Relaxed structures: GeSe2

In GeSe2, every Ge atom was replaced by Si or Sn. Each began in the structure of GeSe2, and the atoms and the lattice relaxed within its symmetry.

SiSe2 (Fdd2), relaxed in r2SCAN:
{"group": "Fdd2", "cell": {"a": 11.291, "b": 23.258, "c": 8.335}, "sites": [["Se", "16b", 0.0412, 0.0726, 0.1675], ["Se", "16b", 0.0843, 0.2268, 0.0951], ["Se", "16b", 0.0851, 0.1293, 0.7398], ["Si", "8a", 0, 0, 0.9897], ["Si", "16b", 0.1145, 0.3871, 0.2556]]}

SiSe2 (Fdd2), relaxed in PBEsol:
{"group": "Fdd2", "cell": {"a": 11.176, "b": 23.032, "c": 8.211}, "sites": [["Se", "16b", 0.0382, 0.0731, 0.1724], ["Se", "16b", 0.0802, 0.2289, 0.0935], ["Se", "16b", 0.0838, 0.1284, 0.7362], ["Si", "8a", 0, 0, 0.9888], ["Si", "16b", 0.1175, 0.388, 0.2562]]}

SnSe2 (Fdd2), relaxed in r2SCAN:
{"group": "Fdd2", "cell": {"a": 13.331, "b": 25.314, "c": 7.666}, "sites": [["Se", "16b", 0.0429, 0.0766, 0.2178], ["Se", "16b", 0.0546, 0.1289, 0.6854], ["Se", "16b", 0.0873, 0.2331, 0.0979], ["Sn", "8a", 0, 0, 0.0137], ["Sn", "16b", 0.1204, 0.1394, 0.9948]]}

SiSe2 (Fdd2), held on the lattice of GeSe2, relaxed in r2SCAN:
{"group": "Fdd2", "cell": {"a": 12.415, "b": 23.886, "c": 7.411}, "sites": [["Se", "16b", 0.0552, 0.0711, 0.193], ["Se", "16b", 0.0654, 0.129, 0.7081], ["Se", "16b", 0.0966, 0.2233, 0.1016], ["Si", "8a", 0, 0, 0.0022], ["Si", "16b", 0.1172, 0.3846, 0.249]]}

SiSe2 (Fdd2), held on the lattice of GeSe2, relaxed in PBEsol:
{"group": "Fdd2", "cell": {"a": 12.383, "b": 23.577, "c": 7.118}, "sites": [["Se", "16b", 0.0527, 0.0723, 0.2053], ["Se", "16b", 0.0611, 0.1285, 0.696], ["Se", "16b", 0.0935, 0.2258, 0.1013], ["Si", "8a", 0, 0, 0.0051], ["Si", "16b", 0.1208, 0.3856, 0.2477]]}
